Trigonal Mg2ZnBi2 from first principles

Mg2ZnBi2 was derived from Mg2ZnAs2 (P3m1) by replacing As by Bi.

How was it computed?
Structure relaxed by r2SCAN in our DFT code. Also run on that structure: TASK (VASP). Relaxed separately: PBEsol (our DFT code) and the machine-learned potential PET-MAD-S 1.6.

Computing times, on virtual CPUs of a shared AMD EPYC server
Method | k-points | One run
r2SCAN (our DFT code) | 11×11×6 | 72 s on 1 CPU
PBEsol (our DFT code) | 11×11×6 | 38 s on 1 CPU
TASK (VASP) | 11×11×6 | not given
HISS+SOC (our DFT code) | 6×6×3 | 2 min on 6 CPUs
HSE06 (VASP) | 10×10×6 | not given
PET-MAD-S 1.6 | n/a | under 1 s on 1 CPU
One run is the wall time to compute the 5-atom cell from scratch, at fixed geometry with those k-points, plus any analysis of its bands, orbitals and charges, which differs between methods. HSE06 (VASP) takes its exact exchange from every second k-point along each axis.

Spin-orbit coupling is left out of the properties listed below, though the crystal holds Bi. TASK is a meta-GGA for band gaps, whose exchange depends strongly on the kinetic energy density, with LDA correlation. The density of states is a broadened average over interpolated bands, and can be 20% or more from the value at the Fermi level itself.

Where are the atoms?
The crystal is trigonal (P3m1). Its primitive cell in extended XYZ format, in Å:
5
Lattice="4.5377 0 0 -2.2688 3.9297 0 0 0 7.4356" pbc="T T T"
Mg 0 0 7.343
Mg 0 2.62 2.674
Zn 2.269 1.31 5.598
Bi 0 0 4.464
Bi 2.269 1.31 1.096

What does the calculation predict?
Property | Method and value
Band gap (eV) | r2SCAN gives 0.00, PBEsol gives 0.00, TASK gives 0.48
Formation energy (eV/atom) | r2SCAN gives −0.165, PBEsol gives −0.104, PET-MAD-S 1.6 gives −0.177
Volume per atom (Å³) | r2SCAN gives 26.52, PBEsol gives 26.14, PET-MAD-S 1.6 gives 26.51
Bulk modulus (GPa) | PBEsol gives 42, PET-MAD-S 1.6 gives 45
Density of states at E_F (states/eV per atom) | r2SCAN gives 0.11, PBEsol gives 0.19
Shear modulus (GPa) | PBEsol gives 15, PET-MAD-S 1.6 gives 19
Debye temperature from elasticity (K) | PBEsol gives 167, PET-MAD-S 1.6 gives 190
Highest phonon at Γ (cm⁻¹) | PBEsol gives 245, PET-MAD-S 1.6 gives 255

It has no band gap in r2SCAN, and the states at the Fermi level are mainly Bi p. It has none in HSE06 either.

What is known of its stability?
At 0 K, PBEsol finds no imaginary vibration at the zone centre.